Relaxed structures: Pb3SnSeTe3

Films of Pb3SnSeTe3 with (110) faces were cut to different thicknesses. Each has the bulk's composition, and bare surfaces. Indices refer to the conventional cell of the ordered crystal (P4/mmm). The in-plane lattice was held at the bulk's, and all atoms relaxed.

The (110) surface of Pb3SnSeTe3 (P4/mmm), 6.4 Å film, relaxed in PBE:
16
Lattice="12.9066 0 0 0 6.4467 0 0 0 16.2232" pbc="T T F"
Te 3.196 3.223 6.424
Te 9.711 3.223 6.424
Te 0 0 6.507
Se 6.453 0 6.659
Pb 6.453 3.223 6.746
Pb 3.319 0 6.75
Pb 9.587 0 6.75
Sn 0 3.223 6.767
Sn 0 0 9.457
Pb 6.453 0 9.477
Pb 3.319 3.223 9.473
Pb 9.587 3.223 9.473
Se 6.453 3.223 9.564
Te 0 3.223 9.716
Te 3.196 0 9.799
Te 9.711 0 9.799

The (110) surface of Pb3SnSeTe3 (P4/mmm), 9.7 Å film, relaxed in PBE:
24
Lattice="12.9066 0 0 0 6.4467 0 0 0 19.4463" pbc="T T F"
Te 3.211 3.223 6.457
Te 9.695 3.223 6.457
Te 0 0 6.557
Pb 3.347 0 6.578
Pb 9.56 0 6.578
Se 6.453 0 6.679
Sn 0 3.223 6.654
Pb 6.453 3.223 6.775
Sn 0 0 9.723
Te 3.188 0 9.723
Pb 6.453 0 9.723
Te 9.719 0 9.723
Te 0 3.223 9.723
Pb 3.289 3.223 9.723
Se 6.453 3.223 9.723
Pb 9.617 3.223 9.723
Pb 6.453 3.223 12.672
Se 6.453 0 12.767
Sn 0 3.223 12.793
Te 0 0 12.89
Pb 3.347 0 12.868
Pb 9.56 0 12.868
Te 3.211 3.223 12.989
Te 9.695 3.223 12.989

The (110) surface of Pb3SnSeTe3 (P4/mmm), 12.9 Å film, relaxed in PBE:
32
Lattice="12.9066 0 0 0 6.4467 0 0 0 22.6695" pbc="T T F"
Te 3.205 3.223 6.354
Te 9.702 3.223 6.354
Te 0 0 6.457
Pb 3.331 0 6.618
Pb 9.576 0 6.618
Se 6.453 0 6.684
Sn 0 3.223 6.68
Pb 6.453 3.223 6.774
Sn 0 0 9.464
Pb 3.306 3.223 9.49
Pb 9.6 3.223 9.49
Pb 6.453 0 9.562
Se 6.453 3.223 9.637
Te 3.188 0 9.702
Te 9.718 0 9.702
Te 0 3.223 9.671
Te 0 0 12.998
Se 6.453 0 13.032
Te 3.188 3.223 12.968
Te 9.718 3.223 12.968
Pb 6.453 3.223 13.108
Pb 3.306 0 13.18
Pb 9.6 0 13.18
Sn 0 3.223 13.205
Pb 6.453 0 15.896
Sn 0 0 15.989
Se 6.453 3.223 15.986
Pb 3.331 3.223 16.051
Pb 9.576 3.223 16.051
Te 0 3.223 16.212
Te 3.205 0 16.315
Te 9.702 0 16.315

The (110) surface of Pb3SnSeTe3 (P4/mmm), 16.1 Å film, relaxed in PBE:
40
Lattice="12.9066 0 0 0 6.4467 0 0 0 25.8927" pbc="T T F"
Te 3.217 3.223 6.388
Te 9.69 3.223 6.388
Te 0 0 6.523
Pb 3.346 0 6.565
Pb 9.561 0 6.565
Sn 0 3.223 6.669
Se 6.453 0 6.752
Pb 6.453 3.223 6.853
Sn 0 0 9.599
Pb 3.299 3.223 9.584
Pb 9.607 3.223 9.584
Te 3.188 0 9.663
Pb 6.453 0 9.704
Te 9.719 0 9.663
Te 0 3.223 9.696
Se 6.453 3.223 9.768
Te 0 0 12.946
Pb 3.326 0 12.946
Se 6.453 0 12.946
Pb 9.58 0 12.946
Sn 0 3.223 12.946
Te 3.198 3.223 12.946
Pb 6.453 3.223 12.946
Te 9.708 3.223 12.946
Se 6.453 3.223 16.124
Te 3.188 0 16.23
Pb 6.453 0 16.188
Te 9.719 0 16.23
Te 0 3.223 16.197
Sn 0 0 16.293
Pb 3.299 3.223 16.309
Pb 9.607 3.223 16.309
Pb 6.453 3.223 19.04
Se 6.453 0 19.141
Sn 0 3.223 19.224
Pb 3.346 0 19.327
Pb 9.561 0 19.327
Te 0 0 19.37
Te 3.217 3.223 19.505
Te 9.69 3.223 19.505
